Relaxed structures: Ta2NbWC4

Shear strain was applied to Ta2NbWC4 between [1-100] and [11-20]. The strain is the decrease of the right angle between them, in hundredths of a radian. Only the atoms relaxed in the strained cells.

Ta2NbWC4 (R3m), +1.5% shear strain between [1-100] and [11-20], relaxed in PBEsol (VASP):
8
Lattice="-2.7185 -1.5831 0 2.6951 -1.5425 0 0.914 1.5695 10.2014" pbc="T T T"
C -0.914 -1.569 1.255
Ta 0.891 -1.557 2.558
C 0 0 3.832
Nb 1.804 0.015 5.115
C 0.891 -1.557 6.433
W 0 -0.002 7.656
C 1.805 0.014 8.885
Ta 0.891 -1.554 10.173

Ta2NbWC4 (R3m), +3% shear strain between [1-100] and [11-20], relaxed in PBEsol (VASP):
8
Lattice="-2.7302 -1.6034 0 2.6833 -1.5222 0 0.9257 1.5763 10.2014" pbc="T T T"
C -0.926 -1.575 1.255
Ta 0.879 -1.551 2.558
C 0 0.001 3.832
Nb 1.804 0.028 5.116
C 0.879 -1.552 6.433
W 0 -0.002 7.656
C 1.805 0.028 8.885
Ta 0.879 -1.546 10.173

Ta2NbWC4 (R3m), +4.5% shear strain between [1-100] and [11-20], relaxed in PBEsol (VASP):
8
Lattice="-2.7419 -1.6237 0 2.6716 -1.5019 0 0.9374 1.5831 10.2014" pbc="T T T"
C -0.937 -1.582 1.255
Ta 0.867 -1.544 2.557
C 0 0.001 3.832
Nb 1.803 0.04 5.117
C 0.867 -1.546 6.433
W 0.001 -0.002 7.655
C 1.805 0.042 8.885
Ta 0.868 -1.538 10.172
